Hexagonal Mg6RhBi2 from first principles

The starting structure is a calculated one from the Alexandria database (agm005749046).

How was it computed?
We optimised the atoms and lattice with plane-wave r2SCAN in our DFT code, keeping the symmetry. For comparison we relaxed it with PBEsol (our DFT code).

Computing times, on virtual CPUs of a shared AMD EPYC server
Method | k-points | One run
r2SCAN (our DFT code) | 5×5×9 | 67 s on 1 CPU
r2SCAN (VASP) | 5×5×9 | not given
PBEsol (our DFT code) | 5×5×9 | 38 s on 1 CPU
r2SCAN+SOC (our DFT code) | 5×5×9 | 79 s on 2 CPUs
HSE06 (our DFT code) | 5×5×9 | 75 s on 8 CPUs
HSE03 (our DFT code) | 5×5×9 | 62 s on 8 CPUs
One run is the wall time to compute the 9-atom cell from scratch, at fixed geometry with those k-points, plus any analysis of its bands, orbitals and charges, which differs between methods.

The density of states is a broadened average over interpolated bands, and can be 20% or more from the value at the Fermi level itself.

Where are the atoms?
data_Mg6RhBi2
_symmetry_space_group_name_H-M 'P-62m'
_symmetry_Int_Tables_number 189
_cell_length_a 8.125
_cell_length_b 8.125
_cell_length_c 3.583
_cell_angle_alpha 90
_cell_angle_beta 90
_cell_angle_gamma 120
loop_
_atom_site_label
_atom_site_fract_x
_atom_site_fract_y
_atom_site_fract_z
Mg1 0 0.6582 0
Mg2 0 0.2353 0.5
Rh1 0 0 0
Bi1 0.3333 0.6667 0.5

What is known of its stability?
At 0 K, PBEsol finds no imaginary vibration at the zone centre.

What does the calculation predict?
Formation energy (eV/atom): r2SCAN gives −0.302, PBEsol gives −0.285
Volume per atom (Å³): r2SCAN gives 22.76, PBEsol gives 22.42
Bulk modulus (GPa): PBEsol gives 46
Density of states at E_F (states/eV per atom): r2SCAN gives 0.25, PBEsol gives 0.28

It has no band gap in r2SCAN. It has none in HSE06 or HSE03 either. With 6×6×13 k-points in place of 5×5×9, r2SCAN gives a density of states at E_F of 0.28 states/eV per atom. The machine-learned potential SevenNet-l3i5 has no result, as it relaxes the parent to another structure.